ZnMoSe4 (P2/c)

This crystal was derived from MgWO4 (P2/c) by replacing O by Se, then replacing Mg by Zn, then replacing W by Mo.

The geometry is from PBEsol (VASP, 450 eV cutoff) under symmetry constraints. Single-point runs followed with TASK (VASP). Values from the machine-learned potential PET-OMAD-S follow a separate relaxation.

Computing times, on virtual CPUs of a shared Intel Xeon server
Method | k-points | One run
PBEsol (VASP) | 6×5×5 | 2.2 min on 4 CPUs
TASK (VASP) | 6×5×5 | 10 min on 6 CPUs
HSE06 (VASP) | 3×3×3 | 19 min on 16 CPUs
PET-OMAD-S | n/a | under 1 s on 1 CPU
One run is the wall time to compute the 12-atom cell from scratch, at fixed geometry with those k-points, plus any analysis of its bands, orbitals and charges, which differs between methods.

A machine-learned potential finds that this structure, once disturbed, distorts and gains at least 21 meV per atom. TASK is a meta-GGA for band gaps, whose exchange depends strongly on the kinetic energy density, with LDA correlation. The density of states is a broadened average over interpolated bands, and can be 20% or more from the value at the Fermi level itself.

The crystal is monoclinic (P2/c). Its primitive cell in POSCAR format:
ZnMoSe4
1.0
5.546 0 0.0566
0 7.5597 0
-0.0253 0 6.1733
Se Zn Mo
8 2 2
Direct
0.2325 0.1173 0.0993
0.7675 0.8827 0.9007
0.7675 0.1173 0.4007
0.2325 0.8827 0.5993
0.2547 0.4134 0.5713
0.7453 0.5866 0.4287
0.7453 0.4134 0.9287
0.2547 0.5866 0.0713
0 0.1773 0.75
0 0.8227 0.25
0.5 0.6734 0.75
0.5 0.3266 0.25

Method | Formation energy (eV/atom) | Volume per atom (Å³) | Density of states within 0.4 eV of E_F (states/eV per atom)
PBEsol | −0.223 | 21.57 | 0.50
PET-OMAD-S | −0.234 | 21.56 | n/a
TASK | n/a | n/a | 0.37

It has no band gap in PBEsol, and the states at the Fermi level are mainly Mo d and Se p.

At 0 K, PET-OMAD-S finds almost no stiffness against one strain.